Crystal record: PtAlGe (F-43m)

PtAlGe was modelled from PtAlSn (F-43m) by replacing Sn by Ge.

Our DFT code relaxed the cell in r2SCAN, with our DFT code's soft PAW datasets, plane waves to 500 eV, Gaussian smearing of 0.1 eV. A copy was also relaxed with the hybrid HSE06 (our DFT code) and PBEsol (our DFT code).

Computing times, on virtual CPUs of a shared AMD EPYC server
Method | k-points | One run
r2SCAN (our DFT code) | 11×11×11 | 31 s on 1 CPU
r2SCAN (VASP) | 11×11×11 | not given
PBEsol (our DFT code) | 11×11×11 | 14 s on 1 CPU
OFR2 (VASP) | 11×11×11 | not given
TPSS (VASP) | 11×11×11 | not given
HSE06 (our DFT code) | 9×9×9 | 45 s on 2 CPUs
One run is the wall time to compute the 3-atom cell from scratch, at fixed geometry with those k-points, plus any analysis of its bands, orbitals and charges, which differs between methods.

HSE06 tends to make a metal's bands too wide and its moments too large, so a GGA is often nearer to measurement. The density of states is a broadened average over interpolated bands, and can be 20% or more from the value at the Fermi level itself.

The crystal is cubic (F-43m). Its primitive cell in JSON:
{"lattice_angstrom": [[0.0, 2.9633, 2.9633], [2.9633, 0.0, 2.9633], [2.9633, 2.9633, 0.0]], "species": ["Al", "Ge", "Pt"], "fractional": [[0.75, 0.75, 0.75], [0.25, 0.25, 0.25], [0.0, 0.0, 0.0]]}

Property | Method and value
Formation energy (eV/atom) | r2SCAN gives −0.686, HSE06 gives −0.760, PBEsol gives −0.666
Volume per atom (Å³) | r2SCAN gives 17.35, HSE06 gives 17.29, PBEsol gives 17.29
Bulk modulus (GPa) | HSE06 gives 135, PBEsol gives 137
Density of states at E_F (states/eV per atom) | r2SCAN gives 0.35, HSE06 gives 0.33, PBEsol gives 0.34
Shear modulus (GPa) | HSE06 gives 33, PBEsol gives 32
Debye temperature from elasticity (K) | HSE06 gives 243, PBEsol gives 240

It has no band gap in r2SCAN. It has none in HSE06 either. RPA@r2SCAN in the program VASP has no result, as it didn't converge within the allowed steps.

At 0 K, r2SCAN finds no imaginary vibration at the zone centre.